Relaxed structures: LaSbTe

In LaSbTe, one Sb atom in 8 was replaced by Pb or Bi. All runs used one cell of 24 atoms, in which the atoms and the lattice relaxed.

LaSbTe (P4/nmm), relaxed in PBE (VASP):
{"group": "P4/nmm", "origin": 2, "cell": {"a": 4.421, "c": 9.677}, "sites": [["La", "2c", 0.25, 0.25, 0.2781], ["Sb", "2a", 0.25, 0.75, 0], ["Te", "2c", 0.25, 0.25, 0.6277]]}

Pb substituting for Sb in LaSbTe (P4/nmm), 1 in 8, relaxed in PBE (VASP):
{"group": "I-4m2", "cell": {"a": 8.894, "c": 19.211}, "sites": [["La", "8i", 0, 0.2502, 0.3616], ["La", "8i", 0, 0.2541, 0.8596], ["Pb", "2a", 0, 0, 0], ["Sb", "2b", 0, 0, 0.5], ["Sb", "4f", 0, 0.5, 0.5004], ["Sb", "8g", 0.2472, 0.2472, 0.5], ["Te", "8i", 0, 0.248, 0.6859], ["Te", "8i", 0, 0.2486, 0.1835]]}

Bi substituting for Sb in LaSbTe (P4/nmm), 1 in 8, relaxed in PBE (VASP):
{"group": "I-4m2", "cell": {"a": 8.868, "c": 19.361}, "sites": [["Bi", "2a", 0, 0, 0], ["La", "8i", 0, 0.2505, 0.3608], ["La", "8i", 0, 0.2517, 0.8599], ["Sb", "2b", 0, 0, 0.5], ["Sb", "4f", 0, 0.5, 0.5003], ["Sb", "8g", 0.2475, 0.2475, 0.5], ["Te", "8i", 0, 0.2493, 0.686], ["Te", "8i", 0, 0.2496, 0.1859]]}
